Magnetic moments of Ni3Cu2SnO8 (P63mc)

The starting structure is that of Li2SnMn3O8 (Cmc21), with Mn replaced by Ni, and Li replaced by Cu.

Method
VASP relaxed the atoms and the lattice in PBE+U, with PBE PAW potentials (O, Ni_pv, Cu, Sn_d), a 520 eV cutoff, Gaussian smearing of 0.05 eV, U = 6.2 eV on Ni d and 5×5×2 k-points along the computed cell's own vectors. r2SCAN was run once at that geometry, with no U, from the same starting spins. The spins are collinear and spin–orbit coupling is left out, so no moment has an orbital part. An atom's moment is the part within a sphere round it, so the atoms' moments needn't add up to the cell's. In a test, such moments on V to Ni lay typically 0.2 to 0.4 μB from measured ordered moments. In a test, a search of spin orders like the one below ended with antiparallel spins for three in four known antiferromagnets, and with parallel ones for seven in eight ferromagnets.

Computing times, on virtual CPUs of a shared Intel Xeon server
Method | k-points | Work | Runs | Total CPU time
PBE+U (VASP) | 5×5×2 | 1 cell of 28 atoms, relaxed | 31 | 45 h
r2SCAN (VASP) | 5×5×2 | 1 cell of 28 atoms, fixed geometry | 1 | 3.2 h
A total includes any relaxation, mostly from another method's geometry, and further runs for band edges, spin states, other properties or references, whose cells and meshes can differ.

In a metal, r2SCAN tends to overstate moments. The PBE+U formation energy is against the pure elements, each relaxed by the same method but with no U on Ni. It includes the fitted corrections of Wang et al. (2021) that the Materials Project uses: −0.687 eV for each O and −2.541 eV for each Ni. In a test on known compounds, such values lay typically 0.05 eV per atom from measured enthalpies, and over 0.18 in one case of ten. It doesn't show whether the crystal is stable against other compounds.

Structure
The crystal is hexagonal, P63mc (No. 186), with a = 5.945 Å, c = 9.957 Å. These and the sites are of the conventional cell, and the computed one has 28 atoms.

Element | Site | Position | Spin moment in PBE+U (μB) | Spin moment in r2SCAN (μB)
O | 6c | 0.1593, 0.3187, 0.0961 | −0.12 | −0.02
O | 6c | 0.5127, 0.0254, 0.3437 | −0.16 | −0.08
O | 2b | 2/3, 1/3, 0.1051 | −0.23 | −0.11
O | 2a | 0, 0, 0.3049 | −0.22 | −0.14
Ni | 6c | 0.3415, 0.1708, 0.2136 | 1.62 | 1.29
Cu | 2b | 1/3, 2/3, 0.4064 | −0.72 | −0.65
Cu | 2a | 0, 0, 0.4857 | −0.69 | −0.66
Sn | 2b | 2/3, 1/3, 0.4896 | 0.02 | 0.03

Results
Property | Method and value
Net spin moment of the 28-atom cell | PBE+U gives 4.00 μB, r2SCAN gives 4.00 μB
Formation energy | PBE+U gives −1.213 eV/atom
Volume | PBE+U gives 10.88 Å³ per atom

In PBE+U the state given has antiparallel spins that don't cancel, and no gap or one of under 0.1 eV. Its spins started with sizes of 1 μB on Ni and 1 μB on Cu. The crystal was first relaxed from a start with parallel spins, and two other patterns of signs were then tried at that geometry. The lower lay 34 meV per atom of Cu or Ni below the first state, so it was relaxed in its turn and is the one given. The first had antiparallel spins that don't cancel, with a net moment of 8.59 μB for this cell. An order that wasn't tried may lie lower. The relaxation kept the symmetry of the atoms and their starting spins. Any distortions of under 0.02 Å were then averaged out. The crystal started in the space group Cmc21 and ended in P63mc. That change may belong to this one state at 0 K, and need not be seen in a sample.